Orthorhombic Sc2SnSb from first principles

The starting structure is a calculated one from the Alexandria database (agm005755300).

Structure relaxed by r2SCAN in our DFT code. Relaxed separately: the hybrid HSE06 (our DFT code), PBEsol (our DFT code) and the machine-learned potential MACE-MPA-0.

Computing times, on virtual CPUs of a shared AMD EPYC server
Method | k-points | One run
r2SCAN (our DFT code) | 9×9×9 | 1.8 min on 1 CPU
PBEsol (our DFT code) | 9×9×9 | 74 s on 1 CPU
r2SCAN-L (VASP) | 9×9×9 | not given
OFR2 (VASP) | 9×9×9 | not given
r2SCAN+SOC (our DFT code) | 9×9×9 | 73 s on 6 CPUs
HSE06 (our DFT code) | 7×7×7 | 49 s on 8 CPUs
MACE-MPA-0 | n/a | under 1 s on 1 CPU
One run is the wall time to compute the 8-atom cell from scratch, at fixed geometry with those k-points, plus any analysis of its bands, orbitals and charges, which differs between methods.

HSE06 tends to make a metal's bands too wide and its moments too large, so a GGA is often nearer to measurement. The density of states is a broadened average over interpolated bands, and can be 20% or more from the value at the Fermi level itself.

The crystal is orthorhombic, Cmcm (No. 63), with a = 4.239 Å, b = 22.561 Å, c = 4.127 Å. Its sites are Sc 4c (0, 0.0606, 3/4), 4c (0, 0.6845, 1/4); Sn 4c (0, 0.5489, 1/4); Sb 4c (0, 0.1867, 3/4).

Property | r2SCAN | HSE06 | PBEsol | MACE-MPA-0
Formation energy (eV/atom) | −0.904 | −0.899 | −0.834 | −0.768
Volume per atom (Å³) | 24.67 | 24.49 | 23.79 | 24.68
Bulk modulus (GPa) | 71 | 73 | 73 | 67
Density of states at E_F (states/eV per atom) | 0.37 | 0.29 | 0.39 | n/a
Shear modulus (GPa) | 37 | 38 | 35 | 38
Debye temperature from elasticity (K) | 295 | 296 | 285 | 296
Highest phonon at Γ (cm⁻¹) | n/a | 242 | 242 | 223

It has no band gap in r2SCAN, and the states at the Fermi level are mainly Sc d. It has none in HSE06 either.

At 0 K, PBEsol finds no imaginary vibration at the zone centre.